Relaxed structures: C5H5NO3

Hydrostatic pressure was applied to C5H5NO3. The atoms and the lattice relaxed at each pressure.

C5H5NO3 (Pnma), relaxed in r2SCAN+D3(BJ):
{"group": "Pnma", "cell": {"a": 7.186, "b": 6.14, "c": 12.095}, "sites": [["C", "4c", 0.0566, 0.25, 0.9377], ["C", "4c", 0.0911, 0.75, 0.4128], ["C", "4c", 0.1858, 0.75, 0.5863], ["C", "4c", 0.2301, 0.25, 0.1973], ["C", "4c", 0.2472, 0.25, 0.9798], ["H", "4c", 0.08, 0.25, 0.1906], ["H", "4c", 0.0808, 0.75, 0.3236], ["H", "4c", 0.1999, 0.75, 0.0164], ["H", "8d", 0.2249, 0.6061, 0.7432], ["N", "4c", 0.0597, 0.25, 0.5276], ["O", "4c", 0.0001, 0.25, 0.4168], ["O", "4c", 0.0213, 0.25, 0.8391], ["O", "4c", 0.0719, 0.75, 0.9835]]}

C5H5NO3 (Pnma), relaxed in rVV10:
{"group": "Pnma", "cell": {"a": 7.249, "b": 6.154, "c": 12.074}, "sites": [["C", "4c", 0.0593, 0.25, 0.9363], ["C", "4c", 0.0899, 0.75, 0.4119], ["C", "4c", 0.1853, 0.75, 0.5869], ["C", "4c", 0.2293, 0.25, 0.1984], ["C", "4c", 0.2488, 0.25, 0.9794], ["H", "4c", 0.0794, 0.25, 0.1909], ["H", "4c", 0.0802, 0.75, 0.3218], ["H", "4c", 0.1986, 0.75, 0.0179], ["H", "8d", 0.2267, 0.6054, 0.7451], ["N", "4c", 0.0612, 0.25, 0.5285], ["O", "4c", 0.0011, 0.25, 0.4153], ["O", "4c", 0.0249, 0.25, 0.8364], ["O", "4c", 0.0705, 0.75, 0.9842]]}

C5H5NO3 (Pnma), at 1 GPa, relaxed in r2SCAN+D3(BJ):
{"group": "Pnma", "cell": {"a": 7.145, "b": 5.936, "c": 11.872}, "sites": [["C", "4c", 0.0544, 0.25, 0.9389], ["C", "4c", 0.0924, 0.75, 0.4121], ["C", "4c", 0.1856, 0.75, 0.5892], ["C", "4c", 0.2311, 0.25, 0.2023], ["C", "4c", 0.2461, 0.25, 0.9811], ["H", "4c", 0.0801, 0.25, 0.1959], ["H", "4c", 0.0831, 0.75, 0.3213], ["H", "4c", 0.2033, 0.75, 0.0147], ["H", "8d", 0.2232, 0.6012, 0.7489], ["N", "4c", 0.0597, 0.25, 0.5278], ["O", "4c", 0.0011, 0.25, 0.4147], ["O", "4c", 0.0184, 0.25, 0.8384], ["O", "4c", 0.0743, 0.75, 0.9809]]}

C5H5NO3 (Pnma), at 1 GPa, relaxed in rVV10:
{"group": "Pnma", "cell": {"a": 7.211, "b": 5.953, "c": 11.875}, "sites": [["C", "4c", 0.057, 0.25, 0.9375], ["C", "4c", 0.0916, 0.75, 0.4114], ["C", "4c", 0.1855, 0.75, 0.5897], ["C", "4c", 0.2297, 0.25, 0.2031], ["C", "4c", 0.2473, 0.25, 0.9807], ["H", "4c", 0.0791, 0.25, 0.1958], ["H", "4c", 0.0828, 0.75, 0.3199], ["H", "4c", 0.2021, 0.75, 0.0163], ["H", "8d", 0.2256, 0.6005, 0.7504], ["N", "4c", 0.0608, 0.25, 0.5286], ["O", "4c", 0.0016, 0.25, 0.4133], ["O", "4c", 0.022, 0.25, 0.8359], ["O", "4c", 0.0732, 0.75, 0.9817]]}

C5H5NO3 (Pnma), at 2 GPa, relaxed in r2SCAN+D3(BJ):
{"group": "Pnma", "cell": {"a": 7.108, "b": 5.799, "c": 11.733}, "sites": [["C", "4c", 0.0522, 0.25, 0.9395], ["C", "4c", 0.0936, 0.75, 0.4115], ["C", "4c", 0.1859, 0.75, 0.5909], ["C", "4c", 0.2308, 0.25, 0.2053], ["C", "4c", 0.2448, 0.25, 0.9817], ["H", "4c", 0.0791, 0.25, 0.1988], ["H", "4c", 0.0847, 0.75, 0.3196], ["H", "4c", 0.2066, 0.75, 0.0137], ["H", "8d", 0.2231, 0.5977, 0.7524], ["N", "4c", 0.0596, 0.25, 0.528], ["O", "4c", 0.0015, 0.25, 0.4135], ["O", "4c", 0.0155, 0.25, 0.8379], ["O", "4c", 0.0766, 0.75, 0.9792]]}

C5H5NO3 (Pnma), at 2 GPa, relaxed in rVV10:
{"group": "Pnma", "cell": {"a": 7.177, "b": 5.818, "c": 11.743}, "sites": [["C", "4c", 0.055, 0.25, 0.9383], ["C", "4c", 0.093, 0.75, 0.4108], ["C", "4c", 0.1856, 0.75, 0.5913], ["C", "4c", 0.2301, 0.25, 0.206], ["C", "4c", 0.2462, 0.25, 0.9813], ["H", "4c", 0.0789, 0.25, 0.1987], ["H", "4c", 0.085, 0.75, 0.3183], ["H", "4c", 0.2049, 0.75, 0.0153], ["H", "8d", 0.2247, 0.5971, 0.7536], ["N", "4c", 0.0605, 0.25, 0.529], ["O", "4c", 0.0022, 0.25, 0.4124], ["O", "4c", 0.0194, 0.25, 0.8356], ["O", "4c", 0.0753, 0.75, 0.9801]]}

C5H5NO3 (Pnma), at 4 GPa, relaxed in r2SCAN+D3(BJ):
{"group": "Pnma", "cell": {"a": 7.052, "b": 5.608, "c": 11.535}, "sites": [["C", "4c", 0.0495, 0.25, 0.9406], ["C", "4c", 0.0952, 0.75, 0.4103], ["C", "4c", 0.1857, 0.75, 0.5931], ["C", "4c", 0.2316, 0.25, 0.2093], ["C", "4c", 0.2434, 0.25, 0.9824], ["H", "4c", 0.079, 0.25, 0.2029], ["H", "4c", 0.0877, 0.75, 0.3169], ["H", "4c", 0.2106, 0.75, 0.0123], ["H", "8d", 0.2213, 0.5926, 0.757], ["N", "4c", 0.0596, 0.25, 0.5289], ["O", "4c", 0.0028, 0.25, 0.4123], ["O", "4c", 0.0116, 0.25, 0.8373], ["O", "4c", 0.0794, 0.75, 0.9766]]}

C5H5NO3 (Pnma), at 4 GPa, relaxed in rVV10:
{"group": "Pnma", "cell": {"a": 7.119, "b": 5.631, "c": 11.559}, "sites": [["C", "4c", 0.0521, 0.25, 0.9394], ["C", "4c", 0.0948, 0.75, 0.4097], ["C", "4c", 0.1855, 0.75, 0.5933], ["C", "4c", 0.2308, 0.25, 0.2098], ["C", "4c", 0.2446, 0.25, 0.9821], ["H", "4c", 0.0785, 0.25, 0.2025], ["H", "4c", 0.0882, 0.75, 0.3158], ["H", "4c", 0.2093, 0.75, 0.0141], ["H", "8d", 0.2231, 0.5921, 0.758], ["N", "4c", 0.0605, 0.25, 0.5299], ["O", "4c", 0.0034, 0.25, 0.4113], ["O", "4c", 0.0156, 0.25, 0.8351], ["O", "4c", 0.0784, 0.75, 0.9776]]}
